Relaxed structures: Mn2Co4HgGe

In Mn2Co4HgGe, every Co atom was replaced by Fe, Ni or Ir. Each began in the structure of Mn2Co4HgGe, and the atoms and the lattice relaxed within its symmetry.

Mn2Ir4HgGe (R-3m), held on the lattice of Mn2Co4HgGe, spin-polarized, relaxed in PBE (VASP):
{"group": "R-3m", "cell": {"a": 4.127, "c": 20.506}, "sites": [["Ge", "3a", 0, 0, 0], ["Hg", "3b", 0, 0, 0.5], ["Ir", "6c", 0, 0, 0.1166], ["Ir", "6c", 0, 0, 0.3693], ["Mn", "6c", 0, 0, 0.2466]]}
